Computed properties of CuAg3Hg2Sn2S4Se4 (P1)

This crystal was modelled from Cu2HgSnS2Se2 (Fmm2) by rearranging the Cu and Hg atoms into a pattern of space group P1, then replacing 75% of the Cu by Ag in an ordered pattern.

The geometry is from r2SCAN (VASP, 500 eV cutoff). Single-point runs followed with the hybrid HSE06 (VASP). Values from PBEsol (VASP) follow a separate relaxation.

Computing times, on virtual CPUs of a shared Intel Xeon server
Method | k-points | One run
r2SCAN (VASP) | 4×4×3 | 5.1 min on 16 CPUs
PBEsol (VASP) | 4×4×3 | 3 min on 8 CPUs
LC-ωPBE (VASP) | 2×2×2 | 5.8 min on 16 CPUs
HSE06 (VASP) | 2×2×2 | 4.8 min on 16 CPUs
One run is the wall time to compute the 16-atom cell from scratch, at fixed geometry with those k-points, plus any analysis of its bands, orbitals and charges, which differs between methods.

Spin-orbit coupling is left out of the properties listed below, though the crystal holds Hg. The formation energy's elemental references include the S8 molecule.

Band gap (eV): r2SCAN gives 0.00, HSE06 gives 0.42, PBEsol gives 0.00
Formation energy (eV/atom): r2SCAN gives −0.297, PBEsol gives −0.225
Volume per atom (Å³): r2SCAN gives 25.44, PBEsol gives 24.74

It has no band gap in r2SCAN. GAM in the program VASP disagrees on the volume per atom, giving 28.01 Å³.

At 0 K, the machine-learned potential PET-OMAD-S finds no imaginary vibration at the zone centre. Its r2SCAN energy of mixing from Cu2HgSnS2Se2 and Ag2HgSnS2Se2 in the P1 structure is +7 meV/atom.

Triclinic, P1 (No. 1), with a = 7.333 Å, b = 7.351 Å, c = 8.088 Å, α = 90.2°, β = 90.3°, γ = 111.0°
S (0.895, 0.118, 0.732), (0.374, 0.626, 0.259), (0.886, 0.114, 0.259), (0.374, 0.627, 0.746)
Ag (0.737, 0.750, 0.734), (0.258, 0.262, 0.274), (0.270, 0.265, 0.737)
Hg (0.747, 0.728, 0.264), (0.753, 0.221, 0.988)
Se (0.916, 0.609, 0.508), (0.370, 0.112, 0.006), (0.386, 0.086, 0.502), (0.892, 0.618, 0.990)
Sn (0.755, 0.233, 0.499), (0.269, 0.741, 0.999)
Cu (0.278, 0.729, 0.503)